Computed properties of MnRhPtAl (F-43m)

This crystal was derived from MnCoPtAl (F-43m) by replacing Co by Rh.

Our DFT code relaxed the cell in r2SCAN, with our DFT code's soft PAW datasets, plane waves to 500 eV, Gaussian smearing of 0.1 eV. A copy was also relaxed with the hybrid HSE06 (our DFT code) and PBEsol (our DFT code).

Computing times, on virtual CPUs of a shared Intel Xeon server
Method | k-points | One run
r2SCAN (our DFT code) | 10×10×10 | 53 s on 1 CPU
PBEsol (our DFT code) | 10×10×10 | 54 s on 1 CPU
MS0 (VASP) | 10×10×10 | not given
r2SCAN+rVV10 (our DFT code) | 10×10×10 | 40 s on 1 CPU
HSE06 (our DFT code) | 8×8×8 | 80 s on 4 CPUs
RPA@PBEsol (VASP) | n/a | not given
PBEsol+DMFT (w2dynamics) | 18×18×18 | not given
One run is the wall time to compute the 4-atom cell from scratch, at fixed geometry with those k-points, plus any analysis of its bands, orbitals and charges, which differs between methods. The RPA's time for a cell covers about twenty starts of its program, on the primitive cell and several k-meshes, which count as one run. DMFT's k-points and times are for primitive cells, which can have fewer atoms, and one run covers its bands and all the iterations of its loop.

The formation energy's elemental references include antiferromagnetic fcc Mn. The Fermi velocity is from interpolated bands, which at times puts it 10 to 20% too low. HSE06 tends to make a metal's bands too wide and its moments too large, so a GGA is often nearer to measurement. The density of states is a broadened average over interpolated bands, and can be 20% or more from the value at the Fermi level itself. Bulk MnRhPtAl was computed with parallel spins. At its relaxed geometry under PBEsol, one antiparallel start ends about 30 meV per magnetic atom higher, and no other order was tried.

The crystal is cubic (F-43m). Its primitive cell in extended XYZ format, in Å:
4
Lattice="0 3.0421 3.0421 3.0421 0 3.0421 3.0421 3.0421 0" pbc="T T T"
Al 3.042 3.042 3.042
Mn 0 0 0
Rh 4.563 4.563 4.563
Pt 1.521 1.521 1.521

At 0 K, r2SCAN finds no imaginary vibration at the zone centre, though PBEsol finds it unstable against strain. The RPA's numerical error is about 5 meV per atom in a crystal with a clear gap and 15 in one without (40 in a magnetic metal), or at times three times that, so it doesn't resolve smaller differences. Its formation energies count from magnetic elements whose own energies can be 0.1 to 0.2 eV per atom off. In RPA@PBEsol (VASP), at the r2SCAN geometry and so with some strain energy, this crystal's formation energy from the elements is −0.805 eV/atom.

Property | Method and value
Formation energy (eV/atom) | r2SCAN gives −0.904, HSE06 gives −1.039, PBEsol gives −0.653
Spin moment per atom (μB) | r2SCAN gives 1.24, HSE06 gives 1.27, PBEsol gives 1.13
Volume per atom (Å³) | r2SCAN gives 14.08, HSE06 gives 14.17, PBEsol gives 13.78
Density of states at E_F (states/eV per atom) | r2SCAN gives 0.27, HSE06 gives 0.21, PBEsol gives 0.51
Highest phonon at Γ (cm⁻¹) | r2SCAN gives 282, HSE06 gives 277, PBEsol gives 288
Mean Fermi velocity (10⁵ m/s) | r2SCAN gives 6.9, PBEsol gives 4.4

It has no band gap in r2SCAN. It has none in HSE06 either. Dynamical mean-field theory (PBEsol+DMFT in w2dynamics; U = 6 eV and J = 0.76 eV on Mn d; U = 4.5 eV and J = 0.67 eV on Rh d) describes the paramagnet at 600 K. Such results depend on U and J. The paramagnet is a bad metal, in which d electrons of Mn scatter too strongly to form quasiparticles, so it has no mass enhancement. It has unscreened d moments of up to 3.9 μB.